Relaxed structures: MnSnS4

One point defect at a time was put into a sheet of MnSnS4: Mn vacancy; Sn vacancy. The perfect cell has 36 atoms. Its lattice was held, and the atoms relaxed.

A sheet of MnSnS4, spin-polarized, relaxed in HSE06 (our DFT code):
36
Lattice="10.6434 6.124 0 -10.6434 6.124 0 0 0 15.8463" pbc="T T F"
S -7.096 4.191 6.515
S -3.548 4.191 6.515
S 0 4.191 6.515
S 3.548 4.191 6.515
S 7.096 4.191 6.515
S 0 10.315 6.515
S -8.87 7.016 6.588
S -5.322 7.016 6.588
S -1.774 7.016 6.588
S 1.774 7.016 6.588
S 5.322 7.016 6.588
S 8.87 7.016 6.588
Mn 0 0 7.923
Sn -5.322 3.062 7.923
Sn -1.774 3.062 7.923
Sn 1.774 3.062 7.923
Sn 5.322 3.062 7.923
Mn -7.096 6.124 7.923
Mn -3.548 6.124 7.923
Mn 0 6.124 7.923
Mn 3.548 6.124 7.923
Mn 7.096 6.124 7.923
Sn -1.774 9.186 7.923
Sn 1.774 9.186 7.923
S 0 1.933 9.331
S -8.87 5.232 9.259
S -5.322 5.232 9.259
S -1.774 5.232 9.259
S 1.774 5.232 9.259
S 5.322 5.232 9.259
S 8.87 5.232 9.259
S -7.096 8.057 9.331
S -3.548 8.057 9.331
S 0 8.057 9.331
S 3.548 8.057 9.331
S 7.096 8.057 9.331

A sheet of MnSnS4, spin-polarized, relaxed in PBEsol (our DFT code):
36
Lattice="10.439 6.1069 0 -10.439 6.1069 0 0 0 15.8463" pbc="T T F"
S -6.959 4.241 6.512
S -3.48 4.241 6.512
S 0 4.241 6.512
S 3.48 4.241 6.512
S 6.959 4.241 6.512
S 0 10.348 6.512
S -8.699 6.97 6.603
S -5.22 6.97 6.603
S -1.74 6.97 6.603
S 1.74 6.97 6.603
S 5.22 6.97 6.603
S 8.699 6.97 6.603
Mn 0 0 7.923
Sn -5.22 3.053 7.923
Sn -1.74 3.053 7.923
Sn 1.74 3.053 7.923
Sn 5.22 3.053 7.923
Mn -6.959 6.107 7.923
Mn -3.48 6.107 7.923
Mn 0 6.107 7.923
Mn 3.48 6.107 7.923
Mn 6.959 6.107 7.923
Sn -1.74 9.16 7.923
Sn 1.74 9.16 7.923
S -8.699 5.244 9.244
S -5.22 5.244 9.244
S -1.74 5.244 9.244
S 1.74 5.244 9.244
S 5.22 5.244 9.244
S 8.699 5.244 9.244
S 0 1.866 9.334
S -6.959 7.973 9.334
S -3.48 7.973 9.334
S 0 7.973 9.334
S 3.48 7.973 9.334
S 6.959 7.973 9.334

A sheet of MnSnS4, spin-polarized, relaxed in r2SCAN (our DFT code):
36
Lattice="10.6177 6.1406 0 -10.6177 6.1406 0 0 0 15.8463" pbc="T T F"
S -7.078 4.216 6.512
S -3.539 4.216 6.512
S 0 4.216 6.512
S 3.539 4.216 6.512
S 7.078 4.216 6.512
S 0 10.357 6.512
S -8.848 7.029 6.589
S -5.309 7.029 6.589
S -1.77 7.029 6.589
S 1.77 7.029 6.589
S 5.309 7.029 6.589
S 8.848 7.029 6.589
Mn 0 0 7.923
Sn -5.309 3.07 7.923
Sn -1.77 3.07 7.923
Sn 1.77 3.07 7.923
Sn 5.309 3.07 7.923
Mn -7.078 6.141 7.923
Mn -3.539 6.141 7.923
Mn 0 6.141 7.923
Mn 3.539 6.141 7.923
Mn 7.078 6.141 7.923
Sn -1.77 9.211 7.923
Sn 1.77 9.211 7.923
S 0 1.925 9.335
S -8.848 5.252 9.257
S -5.309 5.252 9.257
S -1.77 5.252 9.257
S 1.77 5.252 9.257
S 5.309 5.252 9.257
S 8.848 5.252 9.257
S -7.078 8.065 9.335
S -3.539 8.065 9.335
S 0 8.065 9.335
S 3.539 8.065 9.335
S 7.078 8.065 9.335

A sheet of MnSnS4, spin-polarized, relaxed in LDA (CP2K):
36
Lattice="10.3643 6.0444 0 -10.3643 6.0444 0 0 0 15.8463" pbc="T T F"
S -6.91 4.188 6.521
S -3.455 4.188 6.521
S 0 4.188 6.521
S 3.455 4.188 6.521
S 6.91 4.188 6.521
S 0 10.232 6.521
S -8.637 6.903 6.609
S -5.182 6.903 6.609
S -1.727 6.903 6.609
S 1.727 6.903 6.609
S 5.182 6.903 6.609
S 8.637 6.903 6.609
Mn 0 0 7.923
Sn -5.182 3.022 7.923
Sn -1.727 3.022 7.923
Sn 1.727 3.022 7.923
Sn 5.182 3.022 7.923
Mn -6.91 6.044 7.923
Mn -3.455 6.044 7.923
Mn 0 6.044 7.923
Mn 3.455 6.044 7.923
Mn 6.91 6.044 7.923
Sn -1.727 9.067 7.923
Sn 1.727 9.067 7.923
S -8.637 5.186 9.237
S -5.182 5.186 9.237
S -1.727 5.186 9.237
S 1.727 5.186 9.237
S 5.182 5.186 9.237
S 8.637 5.186 9.237
S 0 1.856 9.325
S -6.91 7.901 9.325
S -3.455 7.901 9.325
S 0 7.901 9.325
S 3.455 7.901 9.325
S 6.91 7.901 9.325

A neutral Mn vacancy in a sheet of MnSnS4, 36-atom cell, spin-polarized, relaxed in HSE06 (our DFT code):
35
Lattice="10.6434 6.124 0 -10.6434 6.124 0 0 0 15.8463" pbc="T T F"
S -7.044 4.21 6.488
S 7.044 4.21 6.488
S -8.589 7.032 6.521
S 8.589 7.032 6.521
S 0 10.382 6.511
S -3.503 4.16 6.555
S 0 4.152 6.555
S 3.503 4.16 6.555
S -5.268 7.024 6.562
S -1.761 7.004 6.574
S 1.761 7.004 6.574
S 5.268 7.024 6.562
Sn -1.739 9.242 7.836
Sn 1.739 9.242 7.836
Sn -5.322 3.062 7.923
Sn 5.322 3.062 7.923
Mn -6.995 6.124 7.923
Mn -3.512 6.124 7.923
Mn 0 6.124 7.923
Mn 3.512 6.124 7.923
Mn 6.995 6.124 7.923
Sn -1.739 3.006 8.01
Sn 1.739 3.006 8.01
S 0 1.866 9.335
S -8.589 5.216 9.325
S -5.268 5.224 9.284
S -1.761 5.244 9.272
S 1.761 5.244 9.272
S 5.268 5.224 9.284
S 8.589 5.216 9.325
S -3.503 8.088 9.291
S 0 8.096 9.291
S 3.503 8.088 9.291
S -7.044 8.038 9.358
S 7.044 8.038 9.358

A neutral Mn vacancy in a sheet of MnSnS4, 36-atom cell, spin-polarized, relaxed in PBEsol (our DFT code):
35
Lattice="10.439 6.1069 0 -10.439 6.1069 0 0 0 15.8463" pbc="T T F"
S -6.878 4.269 6.466
S 6.878 4.269 6.466
S -8.208 7.037 6.475
S 8.208 7.037 6.475
S 0 10.504 6.496
S -3.398 4.209 6.556
S 0 4.191 6.57
S 3.398 4.209 6.556
S -5.078 6.955 6.601
S -1.685 6.999 6.587
S 1.685 6.999 6.587
S 5.078 6.955 6.601
Sn -1.698 9.292 7.825
Sn 1.698 9.292 7.825
Sn -5.22 3.053 7.923
Sn 5.22 3.053 7.923
Mn -6.901 6.107 7.923
Mn -3.383 6.107 7.923
Mn 0 6.107 7.923
Mn 3.383 6.107 7.923
Mn 6.901 6.107 7.923
Sn -1.698 2.921 8.021
Sn 1.698 2.921 8.021
S -5.078 5.259 9.245
S 5.078 5.259 9.245
S 0 1.71 9.35
S -1.685 5.215 9.26
S 1.685 5.215 9.26
S -3.398 8.005 9.29
S 0 8.023 9.277
S 3.398 8.005 9.29
S -8.208 5.177 9.372
S 8.208 5.177 9.372
S -6.878 7.945 9.38
S 6.878 7.945 9.38

A neutral Mn vacancy in a sheet of MnSnS4, 36-atom cell, spin-polarized, relaxed in r2SCAN (our DFT code):
35
Lattice="10.6177 6.1406 0 -10.6177 6.1406 0 0 0 15.8463" pbc="T T F"
S 0 10.421 6.45
S -7.024 4.238 6.479
S -3.491 4.182 6.549
S 3.491 4.182 6.549
S 7.024 4.238 6.479
S -8.522 7.054 6.504
S 8.522 7.054 6.504
S 0 4.163 6.56
S -5.228 7.032 6.572
S -1.744 7.029 6.579
S 1.744 7.029 6.579
S 5.228 7.032 6.572
Sn -1.731 9.298 7.839
Sn 1.731 9.298 7.839
Sn -5.309 3.07 7.923
Sn 5.309 3.07 7.923
Mn -6.993 6.141 7.923
Mn -3.487 6.141 7.923
Mn 0 6.141 7.923
Mn 3.487 6.141 7.923
Mn 6.993 6.141 7.923
Sn -1.731 2.984 8.008
Sn 1.731 2.984 8.008
S -8.522 5.227 9.342
S -5.228 5.249 9.274
S 5.228 5.249 9.274
S 8.522 5.227 9.342
S -1.744 5.252 9.268
S 1.744 5.252 9.268
S -3.491 8.099 9.297
S 0 8.118 9.286
S 3.491 8.099 9.297
S 0 1.86 9.396
S -7.024 8.044 9.367
S 7.024 8.044 9.367

A neutral Mn vacancy in a sheet of MnSnS4, 36-atom cell, spin-polarized, relaxed in LDA (CP2K):
35
Lattice="10.3643 6.0444 0 -10.3643 6.0444 0 0 0 15.8463" pbc="T T F"
S -6.841 4.214 6.482
S 6.841 4.214 6.482
S -8.212 6.926 6.483
S 8.212 6.926 6.483
S 0 10.435 6.511
S 0 4.132 6.574
S -3.382 4.154 6.56
S 3.382 4.154 6.56
S -5.053 6.889 6.608
S -1.674 6.936 6.603
S 1.674 6.936 6.603
S 5.053 6.889 6.608
Sn -1.681 9.216 7.846
Sn 1.681 9.216 7.846
Sn -5.182 3.022 7.923
Sn 5.182 3.022 7.923
Mn -6.858 6.044 7.923
Mn -3.362 6.044 7.923
Mn 0 6.044 7.923
Mn 3.362 6.044 7.923
Mn 6.858 6.044 7.923
Sn -1.681 2.872 8.001
Sn 1.681 2.872 8.001
S -5.053 5.2 9.238
S -1.674 5.153 9.244
S 1.674 5.153 9.244
S 5.053 5.2 9.238
S 0 1.653 9.336
S -3.382 7.934 9.287
S 3.382 7.934 9.287
S 0 7.957 9.272
S -8.212 5.163 9.364
S 8.212 5.163 9.364
S -6.841 7.875 9.364
S 6.841 7.875 9.364

A neutral Sn vacancy in a sheet of MnSnS4, 36-atom cell, spin-polarized, relaxed in HSE06 (our DFT code):
35
Lattice="10.6434 6.124 0 -10.6434 6.124 0 0 0 15.8463" pbc="T T F"
S -0.112 4.369 6.076
S -3.687 4.289 6.381
S 8.824 6.864 6.48
S -1.886 7.068 6.506
S 1.898 7.112 6.492
S -0.063 10.252 6.49
S -7.168 4.342 6.636
S 5.357 7.052 6.559
S 6.859 4.094 6.723
S -5.464 7.127 6.848
S 1.513 1.287 7.131
S 3.089 4.194 7.14
Sn -1.707 3.11 7.428
Mn 0.005 6.082 7.613
Sn -5.311 3.114 7.901
Mn -3.561 6.127 7.933
Mn 7.082 6.127 7.933
Mn 3.644 6.289 7.941
Sn 1.761 9.189 7.933
Mn -0.123 12.089 7.924
Sn -1.811 9.14 7.965
Mn -7.127 6.172 8.253
Sn 5.229 3.02 8.437
S 0.433 1.936 8.726
S 2.008 4.843 8.734
S -1.659 5.127 9.017
S -3.338 2.036 9.143
S 0.045 7.912 9.229
S 8.807 5.201 9.307
S -5.236 5.185 9.359
S 5.341 5.39 9.386
S 3.584 8.126 9.375
S 1.623 11.266 9.373
S -3.435 7.964 9.485
S -7.011 7.885 9.789

A neutral Sn vacancy in a sheet of MnSnS4, 36-atom cell, spin-polarized, relaxed in PBEsol (our DFT code):
35
Lattice="10.439 6.1069 0 -10.439 6.1069 0 0 0 15.8463" pbc="T T F"
S -0.038 4.436 6.109
S -3.573 4.327 6.393
S 8.665 6.816 6.514
S -1.841 7.025 6.532
S 1.841 7.064 6.504
S -0.05 10.297 6.489
S -7.017 4.389 6.645
S 5.242 6.997 6.579
S 6.723 4.156 6.702
S -5.356 7.069 6.849
S 1.564 1.227 7.126
S 2.983 4.194 7.143
Sn -1.629 3.09 7.473
Mn -0.003 6.073 7.614
Sn -5.186 3.101 7.912
Mn -3.493 6.11 7.933
Mn 6.946 6.11 7.933
Mn 3.56 6.27 7.937
Sn 1.727 9.163 7.933
Mn -0.107 12.057 7.929
Sn -1.8 9.119 7.954
Mn -6.983 6.147 8.251
Sn 5.082 3.022 8.392
S 0.471 1.918 8.723
S 1.89 4.885 8.739
S -1.629 5.151 9.017
S -3.27 1.956 9.164
S 0.032 7.83 9.22
S -5.145 5.195 9.333
S 8.651 5.222 9.287
S 5.227 5.404 9.352
S 3.504 8.029 9.377
S 1.612 11.262 9.362
S -3.413 7.893 9.473
S -6.947 7.783 9.756

A neutral Sn vacancy in a sheet of MnSnS4, 36-atom cell, spin-polarized, relaxed in r2SCAN (our DFT code):
35
Lattice="10.6177 6.1406 0 -10.6177 6.1406 0 0 0 15.8463" pbc="T T F"
S -0.093 4.404 6.079
S -3.661 4.31 6.38
S 8.803 6.873 6.484
S -1.877 7.09 6.51
S 1.88 7.128 6.487
S -0.057 10.304 6.49
S -7.147 4.374 6.642
S 5.336 7.062 6.565
S 6.84 4.128 6.711
S -5.452 7.136 6.848
S 1.539 1.264 7.136
S 3.078 4.212 7.141
Sn -1.684 3.116 7.442
Mn -0.008 6.097 7.597
Sn -5.288 3.123 7.907
Mn -3.553 6.144 7.933
Mn 7.065 6.144 7.933
Mn 3.63 6.308 7.941
Sn 1.756 9.214 7.933
Mn -0.118 12.12 7.925
Sn -1.817 9.164 7.959
Mn -7.097 6.19 8.268
Sn 5.196 3.031 8.423
S 0.435 1.935 8.724
S 1.974 4.883 8.73
S -1.653 5.151 9.017
S -3.328 2.018 9.154
S 0.042 7.913 9.224
S 8.794 5.225 9.3
S -5.229 5.197 9.356
S 5.327 5.414 9.382
S 3.569 8.123 9.375
S 1.633 11.3 9.378
S -3.444 7.977 9.485
S -7.012 7.883 9.786

A neutral Sn vacancy in a sheet of MnSnS4, 36-atom cell, spin-polarized, relaxed in LDA (CP2K):
35
Lattice="10.3643 6.0444 0 -10.3643 6.0444 0 0 0 15.8463" pbc="T T F"
S -0.033 4.382 6.122
S -3.545 4.275 6.407
S 8.607 6.756 6.525
S -1.822 6.955 6.541
S 1.825 7 6.512
S -0.047 10.19 6.503
S 5.202 6.927 6.587
S 6.683 4.115 6.702
S -6.969 4.339 6.652
S -5.32 7 6.847
S 1.556 1.227 7.13
S 2.956 4.138 7.136
Sn -1.609 3.063 7.484
Mn 0.004 6.01 7.622
Sn -5.146 3.07 7.915
Mn -3.468 6.047 7.933
Mn 6.897 6.047 7.933
Mn 3.532 6.199 7.931
Sn 1.714 9.069 7.933
Mn -0.103 11.94 7.934
Sn -1.789 9.025 7.951
Mn -6.94 6.085 8.243
Sn 5.038 2.987 8.381
S 0.473 1.913 8.729
S 1.873 4.824 8.736
S -1.615 5.094 9.018
S -3.254 1.936 9.164
S 0.033 7.756 9.214
S -5.113 5.139 9.325
S 8.591 5.168 9.279
S 5.186 5.338 9.341
S 3.476 7.949 9.363
S 1.604 11.139 9.353
S -3.391 7.82 9.458
S -6.902 7.712 9.744
